Monoclinic TiVSi4 from first principles

The starting structure is that of TiSi2 (Cmcm), with 1/2 of the Ti replaced by V in one ordered arrangement.

Method
We optimised the atoms and lattice with plane-wave PBE in GPAW, keeping the symmetry. We then ran r2SCAN (VASP) on the result. For comparison we relaxed it with the machine-learned potential PET-OMat-S.

Computing times, on virtual CPUs of a shared server
Method | k-points | One run
PBE (GPAW) | 5×8×4 | 2 min on 6 CPUs
r2SCAN (VASP) | 5×8×4 | not given
PET-OMat-S | n/a | under 1 s on 1 CPU
One run is the wall time to compute the 12-atom cell from scratch, at fixed geometry with those k-points, plus any analysis of its bands, orbitals and charges, which differs between methods.

The density of states is a broadened average over interpolated bands, and can be 20% or more from the value at the Fermi level itself.

Structure
The crystal is monoclinic (P21/m). Its primitive cell in fractional coordinates:
a, b, c = 6.866, 3.57, 6.985 Å; α, β, γ = 90°, 104.71°, 90°
Si 0.8785 0.25 0.465
Si 0.1215 0.75 0.535
Si 0.4991 0.25 0.6262
Si 0.5009 0.75 0.3738
Si 0.8783 0.25 0.9736
Si 0.1217 0.75 0.0264
Si 0.5038 0.25 0.1246
Si 0.4962 0.75 0.8754
Ti 0.2057 0.25 0.3011
Ti 0.7943 0.75 0.6989
V 0.2135 0.25 0.8053
V 0.7865 0.75 0.1947

Properties
Property | Method and value
Formation energy (eV/atom) | PBE gives −0.413, PET-OMat-S gives −0.429
Volume per atom (Å³) | PBE gives 13.80, PET-OMat-S gives 13.72
Bulk modulus (GPa) | PET-OMat-S gives 141
Density of states within 0.4 eV of E_F (states/eV per atom) | PBE gives 0.49, r2SCAN gives 0.43

It has no band gap in PBE, and the states at the Fermi level are mainly V d and Ti d.

Stability
At 0 K, PET-OMat-S finds it unstable, with imaginary vibration in a supercell of 24 atoms (down to 61i cm⁻¹).